Relaxed structures: KBH4

In KBH4, one B atom in 8 was replaced by Zn or Sn. All runs used one cell of 48 atoms, in which the atoms and the lattice relaxed.

KBH4 (P42/nmc), relaxed in r2SCAN:
{"group": "P4_2/nmc", "origin": 2, "cell": {"a": 4.678, "c": 6.558}, "sites": [["B", "2b", 0.25, 0.75, 0.75], ["H", "8g", 0.0363, 0.75, 0.8576], ["K", "2a", 0.25, 0.75, 0.25]]}

KBH4 (P42/nmc), relaxed in PBEsol:
{"group": "P4_2/nmc", "origin": 2, "cell": {"a": 4.636, "c": 6.52}, "sites": [["B", "2b", 0.25, 0.75, 0.75], ["H", "8g", 0.0327, 0.75, 0.859], ["K", "2a", 0.25, 0.75, 0.25]]}

KBH4 (P42/nmc), relaxed in r2SCAN+D3(BJ):
{"group": "P4_2/nmc", "origin": 2, "cell": {"a": 4.627, "c": 6.489}, "sites": [["B", "2b", 0.25, 0.75, 0.75], ["H", "8g", 0.0342, 0.75, 0.8587], ["K", "2a", 0.25, 0.75, 0.25]]}

Zn substituting for B in KBH4 (P42/nmc), 1 in 8, spin-polarized, relaxed in r2SCAN:
{"group": "I-4m2", "cell": {"a": 9.426, "c": 13.334}, "sites": [["B", "2b", 0, 0, 0.5], ["B", "4f", 0, 0.5, 0.5016], ["B", "8h", 0.2492, 0.2508, 0.75], ["H", "8i", 0, 0.106, 0.5528], ["H", "8i", 0, 0.1285, 0.0794], ["H", "8i", 0, 0.3939, 0.5547], ["H", "8i", 0, 0.394, 0.0517], ["H", "16j", 0.1425, 0.25, 0.8025], ["H", "16j", 0.1451, 0.25, 0.3035], ["K", "2c", 0, 0.5, 0.25], ["K", "2d", 0, 0.5, 0.75], ["K", "4e", 0, 0, 0.259], ["K", "8g", 0.2452, 0.2452, 0.5], ["Zn", "2a", 0, 0, 0]]}

Zn substituting for B in KBH4 (P42/nmc), 1 in 8, spin-polarized, relaxed in PBEsol:
{"group": "I-4m2", "cell": {"a": 9.326, "c": 13.246}, "sites": [["B", "2b", 0, 0, 0.5], ["B", "4f", 0, 0.5, 0.5015], ["B", "8h", 0.2494, 0.2506, 0.75], ["H", "8i", 0, 0.108, 0.5535], ["H", "8i", 0, 0.131, 0.08], ["H", "8i", 0, 0.3919, 0.0526], ["H", "8i", 0, 0.392, 0.5553], ["H", "16j", 0.1407, 0.2497, 0.8032], ["H", "16j", 0.1431, 0.2503, 0.3043], ["K", "2c", 0, 0.5, 0.25], ["K", "2d", 0, 0.5, 0.75], ["K", "4e", 0, 0, 0.2588], ["K", "8g", 0.2454, 0.2454, 0.5], ["Zn", "2a", 0, 0, 0]]}

Zn substituting for B in KBH4 (P42/nmc), 1 in 8, spin-polarized, relaxed in r2SCAN+D3(BJ):
{"group": "I-4m2", "cell": {"a": 9.318, "c": 13.191}, "sites": [["B", "2b", 0, 0, 0.5], ["B", "4f", 0, 0.5, 0.5018], ["B", "8h", 0.2492, 0.2508, 0.75], ["H", "8i", 0, 0.1071, 0.5533], ["H", "8i", 0, 0.1301, 0.08], ["H", "8i", 0, 0.3928, 0.5554], ["H", "8i", 0, 0.3929, 0.0521], ["H", "16j", 0.1414, 0.25, 0.8031], ["H", "16j", 0.144, 0.25, 0.304], ["K", "2c", 0, 0.5, 0.25], ["K", "2d", 0, 0.5, 0.75], ["K", "4e", 0, 0, 0.2593], ["K", "8g", 0.2454, 0.2454, 0.5], ["Zn", "2a", 0, 0, 0]]}

Sn substituting for B in KBH4 (P42/nmc), 1 in 8, spin-polarized, relaxed in r2SCAN:
{"group": "I-4m2", "cell": {"a": 9.607, "c": 13.336}, "sites": [["B", "2b", 0, 0, 0.5], ["B", "4f", 0, 0.5, 0.001], ["B", "8h", 0.2498, 0.2502, 0.25], ["H", "8i", 0, 0.1042, 0.5526], ["H", "8i", 0, 0.1736, 0.0414], ["H", "8i", 0, 0.3957, 0.5524], ["H", "8i", 0, 0.3959, 0.0536], ["H", "16j", 0.1453, 0.2508, 0.303], ["H", "16j", 0.1459, 0.2491, 0.8031], ["K", "2c", 0, 0.5, 0.25], ["K", "2d", 0, 0.5, 0.75], ["K", "4e", 0, 0, 0.2626], ["K", "8g", 0.2406, 0.2406, 0.5], ["Sn", "2a", 0, 0, 0]]}

Sn substituting for B in KBH4 (P42/nmc), 1 in 8, spin-polarized, relaxed in PBEsol:
{"group": "I-4m2", "cell": {"a": 9.469, "c": 13.244}, "sites": [["B", "2b", 0, 0, 0.5], ["B", "4f", 0, 0.5, 0.0004], ["B", "8h", 0.2494, 0.2506, 0.25], ["H", "8i", 0, 0.1064, 0.5533], ["H", "8i", 0, 0.1749, 0.046], ["H", "8i", 0, 0.3928, 0.0536], ["H", "8i", 0, 0.3934, 0.5536], ["H", "16j", 0.1427, 0.2513, 0.3038], ["H", "16j", 0.144, 0.2486, 0.8039], ["K", "2c", 0, 0.5, 0.25], ["K", "2d", 0, 0.5, 0.75], ["K", "4e", 0, 0, 0.2623], ["K", "8g", 0.2404, 0.2404, 0.5], ["Sn", "2a", 0, 0, 0]]}

Sn substituting for B in KBH4 (P42/nmc), 1 in 8, spin-polarized, relaxed in r2SCAN+D3(BJ):
{"group": "I-4m2", "cell": {"a": 9.497, "c": 13.187}, "sites": [["B", "2b", 0, 0, 0.5], ["B", "4f", 0, 0.5, 0.001], ["B", "8h", 0.2497, 0.2503, 0.25], ["H", "8i", 0, 0.1052, 0.5531], ["H", "8i", 0, 0.175, 0.0425], ["H", "8i", 0, 0.3946, 0.5529], ["H", "8i", 0, 0.3948, 0.0542], ["H", "16j", 0.1442, 0.2509, 0.3035], ["H", "16j", 0.1448, 0.249, 0.8036], ["K", "2c", 0, 0.5, 0.25], ["K", "2d", 0, 0.5, 0.75], ["K", "4e", 0, 0, 0.2622], ["K", "8g", 0.2403, 0.2403, 0.5], ["Sn", "2a", 0, 0, 0]]}
